Relaxed structures: CaCu7O12

One point defect at a time was put into CaCu7O12: Cu vacancy (6-fold site); N interstitial; C interstitial. The perfect cell has 40 atoms. Its lattice was held, and the atoms relaxed.

A neutral Cu vacancy (6-fold site) in CaCu7O12 (Im-3), 40-atom cell, relaxed in r2SCAN:
{"group": "R-3", "cell": {"a": 10.193, "c": 12.484}, "sites": [["Ca", "6c", 0, 0, 0.2299], ["Cu", "3b", 0, 0, 0.5], ["Cu", "9d", 0, 0.5, 0.5], ["Cu", "9e", 0, 0.5, 0], ["Cu", "18f", 0.0026, 0.4974, 0.7486], ["O", "18f", 0.0106, 0.8471, 0.4126], ["O", "18f", 0.0214, 0.8424, 0.9135], ["O", "18f", 0.0425, 0.7804, 0.704], ["O", "18f", 0.049, 0.7894, 0.2026]]}

A neutral Cu vacancy (6-fold site) in CaCu7O12 (Im-3), 40-atom cell, relaxed in PBEsol:
{"group": "R-3", "cell": {"a": 10.187, "c": 12.476}, "sites": [["Ca", "6c", 0, 0, 0.2291], ["Cu", "3b", 0, 0, 0.5], ["Cu", "9d", 0, 0.5, 0.5], ["Cu", "9e", 0, 0.5, 0], ["Cu", "18f", 0.0026, 0.4977, 0.7481], ["O", "18f", 0.0108, 0.8461, 0.4133], ["O", "18f", 0.0215, 0.8422, 0.915], ["O", "18f", 0.0425, 0.7837, 0.7041], ["O", "18f", 0.0487, 0.7912, 0.202]]}

A neutral N interstitial in CaCu7O12 (Im-3), 40-atom cell, relaxed in r2SCAN:
41
Lattice="0 -7.2077 0 0 0 -7.2077 7.2077 0 0" pbc="T T T"
O 7.087 -2.065 -6.143
O 0.052 -5.07 -5.895
O 2.25 -3.548 -5.941
O 4.781 -3.564 -5.805
Cu 5.379 -5.365 -5.418
Cu 1.784 -1.758 -5.4
Cu 5.288 -1.739 -5.391
Cu 1.799 -5.527 -5.299
O 5.888 -7.177 -4.976
O 3.569 -5.837 -4.857
O 1.19 -0.085 -4.934
O 3.562 -1.33 -4.843
Cu 3.606 -7.186 -3.614
O 1.356 -4.844 -3.614
O 5.809 -4.827 -3.614
Ca 3.591 -3.604 -3.614
Cu 7.174 -3.607 -3.614
O 1.328 -2.387 -3.614
O 5.859 -2.318 -3.614
Cu 7.124 -0.059 -3.614
O 3.569 -5.837 -2.372
O 3.562 -1.33 -2.386
O 5.888 -7.177 -2.253
O 1.19 -0.085 -2.295
Cu 1.799 -5.527 -1.93
Cu 5.379 -5.365 -1.811
Cu 1.784 -1.758 -1.828
Cu 5.288 -1.739 -1.838
O 4.781 -3.564 -1.424
O 0.052 -5.07 -1.334
O 2.25 -3.548 -1.288
O 7.087 -2.065 -1.085
Cu 3.552 -7.15 -0.011
Ca 7.127 -7.061 -0.011
O 2.183 -5.922 -0.011
O 4.928 -5.902 -0.011
Cu 0.971 -4.186 -0.011
Cu 3.613 -3.532 -0.011
N 6.913 -2.773 -0.011
O 2.193 -1.186 -0.011
O 4.848 -1.211 -0.011

A neutral N interstitial in CaCu7O12 (Im-3), 40-atom cell, relaxed in PBEsol:
41
Lattice="0 -7.2032 0 0 0 -7.2032 7.2032 0 0" pbc="T T T"
O 7.092 -2.063 -6.135
O 0.034 -5.079 -5.885
O 2.249 -3.557 -5.933
O 4.772 -3.561 -5.799
Cu 5.375 -5.361 -5.414
Cu 1.784 -1.756 -5.398
Cu 5.285 -1.742 -5.389
Cu 1.796 -5.523 -5.291
O 5.885 -7.176 -4.976
O 3.577 -5.828 -4.851
O 1.181 -0.076 -4.936
O 3.556 -1.333 -4.836
Cu 3.612 -7.182 -3.612
O 1.376 -4.813 -3.612
O 5.806 -4.813 -3.612
Ca 3.595 -3.6 -3.612
Cu 7.174 -3.597 -3.612
O 1.336 -2.381 -3.612
O 5.855 -2.315 -3.612
Cu 7.115 -0.06 -3.612
O 3.577 -5.828 -2.374
O 3.556 -1.333 -2.388
O 1.181 -0.076 -2.289
O 5.885 -7.176 -2.248
Cu 1.796 -5.523 -1.933
Cu 5.375 -5.361 -1.81
Cu 1.784 -1.756 -1.827
Cu 5.285 -1.742 -1.835
O 4.772 -3.561 -1.425
O 0.034 -5.079 -1.339
O 2.249 -3.557 -1.291
O 7.092 -2.063 -1.089
Cu 3.549 -7.144 -0.011
Ca 7.117 -7.055 -0.011
O 2.161 -5.924 -0.011
O 4.922 -5.901 -0.011
Cu 0.96 -4.194 -0.011
Cu 3.607 -3.535 -0.011
N 6.934 -2.77 -0.011
O 2.192 -1.187 -0.011
O 4.853 -1.205 -0.011

A neutral C interstitial in CaCu7O12 (Im-3), 40-atom cell, relaxed in r2SCAN:
41
Lattice="0 -7.2077 0 0 0 -7.2077 7.2077 0 0" pbc="T T T"
O 2.216 -1.258 -7.164
Cu 3.579 -0.036 -7.163
O 5.103 -1.419 -7.108
C 5.551 -2.375 -6.358
O 0.048 -5.006 -6.087
O 2.251 -3.552 -5.957
O 4.81 -3.384 -6.03
O 6.798 -2.38 -6.049
Cu 1.839 -5.397 -5.461
Cu 5.431 -5.381 -5.485
Cu 1.872 -1.788 -5.4
O 6.257 -7.019 -5.129
O 1.403 -0.021 -4.959
O 3.637 -5.765 -4.864
O 3.7 -1.276 -4.765
Cu 5.507 -1.202 -4.411
O 5.898 -4.967 -3.672
O 1.372 -4.885 -3.688
O 1.295 -2.359 -3.701
Cu 0.147 -7.079 -3.618
Cu 3.517 -7.124 -3.56
Cu -0.001 -3.687 -3.636
Ca 3.516 -3.638 -3.584
O 5.675 -2.662 -3.472
O 3.585 -5.784 -2.363
O 3.59 -1.276 -2.262
O 5.989 -0.038 -2.338
O 1.307 -0.008 -2.236
Cu 5.398 -5.461 -1.84
Cu 1.818 -5.429 -1.844
Cu 5.418 -1.885 -1.798
Cu 1.798 -1.799 -1.842
O 2.286 -3.618 -1.456
O 0.024 -5.055 -1.358
O 4.789 -3.684 -1.387
O 0.053 -2.306 -1.324
Ca 0.079 -7.165 -0.09
Cu 0.155 -3.719 -0.138
Cu 3.481 -3.628 -0.126
O 2.292 -5.957 -0.018
O 4.969 -6.03 -0.023

A neutral C interstitial in CaCu7O12 (Im-3), 40-atom cell, relaxed in PBEsol:
41
Lattice="0 -7.2032 0 0 0 -7.2032 7.2032 0 0" pbc="T T T"
O 2.208 -1.259 -7.171
Cu 3.583 -0.046 -7.174
O 5.104 -1.409 -7.099
C 5.544 -2.367 -6.334
O 0.048 -5.017 -6.09
O 2.232 -3.556 -5.966
O 4.796 -3.384 -6.017
O 6.8 -2.387 -6.038
Cu 1.841 -5.397 -5.462
Cu 5.429 -5.37 -5.488
Cu 1.878 -1.787 -5.395
O 6.247 -7.014 -5.138
O 1.39 -0.017 -4.972
O 3.637 -5.757 -4.86
O 3.678 -1.285 -4.751
Cu 5.497 -1.203 -4.406
O 5.909 -4.97 -3.666
O 1.381 -4.877 -3.682
O 1.302 -2.356 -3.687
Cu 0.141 -7.066 -3.621
Cu 3.517 -7.114 -3.557
Cu 0.008 -3.682 -3.622
Ca 3.511 -3.638 -3.576
O 5.669 -2.673 -3.467
O 3.591 -5.761 -2.375
O 5.986 -0.04 -2.333
O 3.596 -1.255 -2.244
O 1.303 -0.009 -2.24
Cu 5.397 -5.455 -1.836
Cu 1.819 -5.427 -1.842
Cu 5.417 -1.882 -1.792
Cu 1.798 -1.798 -1.844
O 2.285 -3.616 -1.462
O 0.021 -5.058 -1.354
O 4.781 -3.676 -1.388
O 0.051 -2.303 -1.318
Ca 0.084 -7.161 -0.094
Cu 0.158 -3.716 -0.135
Cu 3.475 -3.625 -0.124
O 2.291 -5.961 -0.027
O 4.969 -6.031 -0.03
